Crystal record: NdAuOS (P4/nmm)

NdAuOS was derived from NdCuOS (P4/nmm) by replacing Cu by Au.

Method
The geometry is from PBEsol (VASP, 520 eV cutoff) under symmetry constraints. Values from the machine-learned potential SevenNet-l3i5 follow a separate relaxation.

Computing times, on virtual CPUs of a shared server
Method | k-points | One run
PBEsol (VASP) | 10×10×5 | 3.4 min on 8 CPUs
r2SCAN (VASP) | 10×10×5 | 16 min on 16 CPUs
SevenNet-l3i5 | n/a | under 1 s on 1 CPU
One run is the wall time to compute the 8-atom cell from scratch, at fixed geometry with those k-points, plus any analysis of its bands, orbitals and charges, which differs between methods.

A machine-learned potential finds that this structure, once disturbed, distorts and gains at least 149 meV per atom. The density of states is a broadened average over interpolated bands, and can be 20% or more from the value at the Fermi level itself. The formation energy's elemental references include the S8 molecule. PBEsol: Without U the 4f levels lie too near the Fermi level. The spins were started parallel, and another order may lie lower.

Structure
{"space_group": "P4/nmm (No. 129, origin choice 1)", "abc_angstrom": [3.938, 3.938, 8.727], "angles": [90, 90, 90], "sites": [["O", "2a", 0, 0, 0], ["S", "2c", 0, 0.5, 0.2905], ["Au", "2b", 0, 0, 0.5], ["Nd", "2c", 0.5, 0, 0.1357]]}

Properties
Property | PBEsol | SevenNet-l3i5
Formation energy (eV/atom) | −1.812 | −1.710
Spin moment per atom (μB) | 0.75 | n/a
Volume per atom (Å³) | 16.92 | 18.42
Density of states at E_F (states/eV per atom) | 1.55 | n/a

It has no band gap in PBEsol, and the states at the Fermi level are mainly Nd f. All-electron PBEsol in the program FLEUR disagrees on the density of states at E_F, giving 3.09 states/eV per atom.

Stability
At 0 K, SevenNet-l3i5 finds it unstable, with imaginary vibration at the zone centre (down to 94i cm⁻¹).